Relaxed structures: Al4GeHfO10

Hydrostatic pressure was applied to Al4GeHfO10. The atoms and the lattice relaxed at each pressure.

Al4GeHfO10 (Amm2), relaxed in HSE06:
{"group": "Amm2", "cell": {"a": 9.865, "b": 3.587, "c": 9.428}, "sites": [["Al", "4c", 0.1841, 0, 0.8632], ["Al", "4c", 0.2919, 0, 0.1377], ["Ge", "2a", 0, 0, 0.1832], ["Hf", "2b", 0.5, 0, 0.8142], ["O", "2a", 0, 0, 0.7525], ["O", "2b", 0.5, 0, 0.2208], ["O", "4c", 0.1283, 0, 0.0486], ["O", "4c", 0.1652, 0, 0.3126], ["O", "4c", 0.3057, 0, 0.6934], ["O", "4c", 0.3547, 0, 0.9592]]}

Al4GeHfO10 (Amm2), relaxed in r2SCAN+D3(BJ)-ATM:
{"group": "Amm2", "cell": {"a": 9.843, "b": 3.585, "c": 9.419}, "sites": [["Al", "4c", 0.1839, 0, 0.8634], ["Al", "4c", 0.2929, 0, 0.1377], ["Ge", "2a", 0, 0, 0.1835], ["Hf", "2b", 0.5, 0, 0.8134], ["O", "2a", 0, 0, 0.7535], ["O", "2b", 0.5, 0, 0.2192], ["O", "4c", 0.1285, 0, 0.0489], ["O", "4c", 0.166, 0, 0.3137], ["O", "4c", 0.3055, 0, 0.6926], ["O", "4c", 0.3553, 0, 0.9589]]}

Al4GeHfO10 (Amm2), relaxed in PBEsol0+SOC:
{"group": "Amm2", "cell": {"a": 9.774, "b": 3.575, "c": 9.373}, "sites": [["Al", "4c", 0.1836, 0, 0.8634], ["Al", "4c", 0.2929, 0, 0.1379], ["Ge", "2a", 0, 0, 0.1843], ["Hf", "2b", 0.5, 0, 0.8128], ["O", "2a", 0, 0, 0.7531], ["O", "2b", 0.5, 0, 0.2192], ["O", "4c", 0.1282, 0, 0.0491], ["O", "4c", 0.1651, 0, 0.313], ["O", "4c", 0.3056, 0, 0.6932], ["O", "4c", 0.3552, 0, 0.9588]]}

Al4GeHfO10 (Amm2), at 2.5 GPa, relaxed in HSE06:
{"group": "Amm2", "cell": {"a": 9.814, "b": 3.577, "c": 9.388}, "sites": [["Al", "4c", 0.1839, 0, 0.8634], ["Al", "4c", 0.2924, 0, 0.1378], ["Ge", "2a", 0, 0, 0.184], ["Hf", "2b", 0.5, 0, 0.8132], ["O", "2a", 0, 0, 0.7533], ["O", "2b", 0.5, 0, 0.2191], ["O", "4c", 0.1282, 0, 0.0488], ["O", "4c", 0.1655, 0, 0.3133], ["O", "4c", 0.3054, 0, 0.6929], ["O", "4c", 0.355, 0, 0.959]]}

Al4GeHfO10 (Amm2), at 2.5 GPa, relaxed in PBEsol:
{"group": "Amm2", "cell": {"a": 9.795, "b": 3.596, "c": 9.419}, "sites": [["Al", "4c", 0.1842, 0, 0.8632], ["Al", "4c", 0.2943, 0, 0.1382], ["Ge", "2a", 0, 0, 0.1841], ["Hf", "2b", 0.5, 0, 0.8118], ["O", "2a", 0, 0, 0.7558], ["O", "2b", 0.5, 0, 0.218], ["O", "4c", 0.1291, 0, 0.0488], ["O", "4c", 0.1671, 0, 0.3137], ["O", "4c", 0.3059, 0, 0.6924], ["O", "4c", 0.3565, 0, 0.9587]]}

Al4GeHfO10 (Amm2), at 2.5 GPa, relaxed in r2SCAN:
{"group": "Amm2", "cell": {"a": 9.815, "b": 3.579, "c": 9.397}, "sites": [["Al", "4c", 0.1838, 0, 0.8635], ["Al", "4c", 0.2932, 0, 0.1378], ["Ge", "2a", 0, 0, 0.1839], ["Hf", "2b", 0.5, 0, 0.8128], ["O", "2a", 0, 0, 0.754], ["O", "2b", 0.5, 0, 0.2183], ["O", "4c", 0.1284, 0, 0.049], ["O", "4c", 0.1662, 0, 0.3141], ["O", "4c", 0.3054, 0, 0.6923], ["O", "4c", 0.3555, 0, 0.9588]]}

Al4GeHfO10 (Amm2), at 2.5 GPa, relaxed in r2SCAN+D3(BJ)-ATM:
{"group": "Amm2", "cell": {"a": 9.795, "b": 3.574, "c": 9.379}, "sites": [["Al", "4c", 0.1837, 0, 0.8636], ["Al", "4c", 0.2933, 0, 0.1378], ["Ge", "2a", 0, 0, 0.1842], ["Hf", "2b", 0.5, 0, 0.8125], ["O", "2a", 0, 0, 0.7542], ["O", "2b", 0.5, 0, 0.2176], ["O", "4c", 0.1284, 0, 0.0491], ["O", "4c", 0.1662, 0, 0.3144], ["O", "4c", 0.3052, 0, 0.6921], ["O", "4c", 0.3556, 0, 0.9587]]}

Al4GeHfO10 (Amm2), at 2.5 GPa, relaxed in PBEsol0+SOC:
{"group": "Amm2", "cell": {"a": 9.73, "b": 3.564, "c": 9.334}, "sites": [["Al", "4c", 0.1835, 0, 0.8636], ["Al", "4c", 0.2932, 0, 0.138], ["Ge", "2a", 0, 0, 0.1849], ["Hf", "2b", 0.5, 0, 0.812], ["O", "2a", 0, 0, 0.7537], ["O", "2b", 0.5, 0, 0.2177], ["O", "4c", 0.1281, 0, 0.0493], ["O", "4c", 0.1654, 0, 0.3137], ["O", "4c", 0.3053, 0, 0.6927], ["O", "4c", 0.3555, 0, 0.9587]]}

Al4GeHfO10 (Amm2), at 5 GPa, relaxed in HSE06:
{"group": "Amm2", "cell": {"a": 9.767, "b": 3.567, "c": 9.349}, "sites": [["Al", "4c", 0.1838, 0, 0.8636], ["Al", "4c", 0.2928, 0, 0.1378], ["Ge", "2a", 0, 0, 0.1847], ["Hf", "2b", 0.5, 0, 0.8124], ["O", "2a", 0, 0, 0.754], ["O", "2b", 0.5, 0, 0.2175], ["O", "4c", 0.1281, 0, 0.049], ["O", "4c", 0.1657, 0, 0.314], ["O", "4c", 0.3052, 0, 0.6924], ["O", "4c", 0.3553, 0, 0.9589]]}

Al4GeHfO10 (Amm2), at 5 GPa, relaxed in PBEsol:
{"group": "Amm2", "cell": {"a": 9.749, "b": 3.585, "c": 9.378}, "sites": [["Al", "4c", 0.184, 0, 0.8634], ["Al", "4c", 0.2946, 0, 0.1383], ["Ge", "2a", 0, 0, 0.1848], ["Hf", "2b", 0.5, 0, 0.811], ["O", "2a", 0, 0, 0.7564], ["O", "2b", 0.5, 0, 0.2165], ["O", "4c", 0.1289, 0, 0.049], ["O", "4c", 0.1673, 0, 0.3145], ["O", "4c", 0.3055, 0, 0.6919], ["O", "4c", 0.3568, 0, 0.9586]]}

Al4GeHfO10 (Amm2), at 5 GPa, relaxed in r2SCAN:
{"group": "Amm2", "cell": {"a": 9.769, "b": 3.568, "c": 9.358}, "sites": [["Al", "4c", 0.1836, 0, 0.8637], ["Al", "4c", 0.2935, 0, 0.1379], ["Ge", "2a", 0, 0, 0.1846], ["Hf", "2b", 0.5, 0, 0.812], ["O", "2a", 0, 0, 0.7546], ["O", "2b", 0.5, 0, 0.2167], ["O", "4c", 0.1283, 0, 0.0492], ["O", "4c", 0.1664, 0, 0.3148], ["O", "4c", 0.3051, 0, 0.6918], ["O", "4c", 0.3558, 0, 0.9587]]}

Al4GeHfO10 (Amm2), at 5 GPa, relaxed in r2SCAN+D3(BJ)-ATM:
{"group": "Amm2", "cell": {"a": 9.75, "b": 3.564, "c": 9.341}, "sites": [["Al", "4c", 0.1836, 0, 0.8638], ["Al", "4c", 0.2937, 0, 0.1379], ["Ge", "2a", 0, 0, 0.1849], ["Hf", "2b", 0.5, 0, 0.8117], ["O", "2a", 0, 0, 0.7548], ["O", "2b", 0.5, 0, 0.2161], ["O", "4c", 0.1283, 0, 0.0492], ["O", "4c", 0.1664, 0, 0.315], ["O", "4c", 0.3049, 0, 0.6916], ["O", "4c", 0.3559, 0, 0.9586]]}

Al4GeHfO10 (Amm2), at 5 GPa, relaxed in PBEsol0+SOC:
{"group": "Amm2", "cell": {"a": 9.687, "b": 3.554, "c": 9.297}, "sites": [["Al", "4c", 0.1834, 0, 0.8638], ["Al", "4c", 0.2936, 0, 0.1381], ["Ge", "2a", 0, 0, 0.1856], ["Hf", "2b", 0.5, 0, 0.8112], ["O", "2a", 0, 0, 0.7543], ["O", "2b", 0.5, 0, 0.2162], ["O", "4c", 0.128, 0, 0.0494], ["O", "4c", 0.1656, 0, 0.3143], ["O", "4c", 0.305, 0, 0.6922], ["O", "4c", 0.3558, 0, 0.9586]]}

Al4GeHfO10 (Amm2), at 10 GPa, relaxed in HSE06:
{"group": "Amm2", "cell": {"a": 9.683, "b": 3.547, "c": 9.277}, "sites": [["Al", "4c", 0.1836, 0, 0.864], ["Al", "4c", 0.2934, 0, 0.138], ["Ge", "2a", 0, 0, 0.1859], ["Hf", "2b", 0.5, 0, 0.8109], ["O", "2a", 0, 0, 0.7552], ["O", "2b", 0.5, 0, 0.2148], ["O", "4c", 0.1279, 0, 0.0493], ["O", "4c", 0.1662, 0, 0.3152], ["O", "4c", 0.3046, 0, 0.6915], ["O", "4c", 0.3559, 0, 0.9586]]}

Al4GeHfO10 (Amm2), at 10 GPa, relaxed in PBEsol:
{"group": "Amm2", "cell": {"a": 9.665, "b": 3.563, "c": 9.3}, "sites": [["Al", "4c", 0.1839, 0, 0.8638], ["Al", "4c", 0.2951, 0, 0.1385], ["Ge", "2a", 0, 0, 0.1861], ["Hf", "2b", 0.5, 0, 0.8096], ["O", "2a", 0, 0, 0.7574], ["O", "2b", 0.5, 0, 0.2138], ["O", "4c", 0.1286, 0, 0.0493], ["O", "4c", 0.1678, 0, 0.3158], ["O", "4c", 0.3048, 0, 0.6909], ["O", "4c", 0.3573, 0, 0.9584]]}

Al4GeHfO10 (Amm2), at 10 GPa, relaxed in r2SCAN:
{"group": "Amm2", "cell": {"a": 9.686, "b": 3.549, "c": 9.284}, "sites": [["Al", "4c", 0.1835, 0, 0.8641], ["Al", "4c", 0.2941, 0, 0.138], ["Ge", "2a", 0, 0, 0.1859], ["Hf", "2b", 0.5, 0, 0.8106], ["O", "2a", 0, 0, 0.7557], ["O", "2b", 0.5, 0, 0.2141], ["O", "4c", 0.1281, 0, 0.0494], ["O", "4c", 0.1668, 0, 0.316], ["O", "4c", 0.3044, 0, 0.6909], ["O", "4c", 0.3563, 0, 0.9585]]}

Al4GeHfO10 (Amm2), at 10 GPa, relaxed in r2SCAN+D3(BJ)-ATM:
{"group": "Amm2", "cell": {"a": 9.668, "b": 3.545, "c": 9.268}, "sites": [["Al", "4c", 0.1834, 0, 0.8641], ["Al", "4c", 0.2942, 0, 0.1381], ["Ge", "2a", 0, 0, 0.1861], ["Hf", "2b", 0.5, 0, 0.8103], ["O", "2a", 0, 0, 0.7559], ["O", "2b", 0.5, 0, 0.2136], ["O", "4c", 0.128, 0, 0.0495], ["O", "4c", 0.1669, 0, 0.3162], ["O", "4c", 0.3043, 0, 0.6907], ["O", "4c", 0.3564, 0, 0.9584]]}

Al4GeHfO10 (Amm2), at 10 GPa, relaxed in PBEsol0+SOC:
{"group": "Amm2", "cell": {"a": 9.61, "b": 3.534, "c": 9.226}, "sites": [["Al", "4c", 0.1833, 0, 0.8641], ["Al", "4c", 0.294, 0, 0.1382], ["Ge", "2a", 0, 0, 0.1867], ["Hf", "2b", 0.5, 0, 0.8099], ["O", "2a", 0, 0, 0.7553], ["O", "2b", 0.5, 0, 0.2137], ["O", "4c", 0.1278, 0, 0.0496], ["O", "4c", 0.1662, 0, 0.3155], ["O", "4c", 0.3044, 0, 0.6913], ["O", "4c", 0.3563, 0, 0.9584]]}
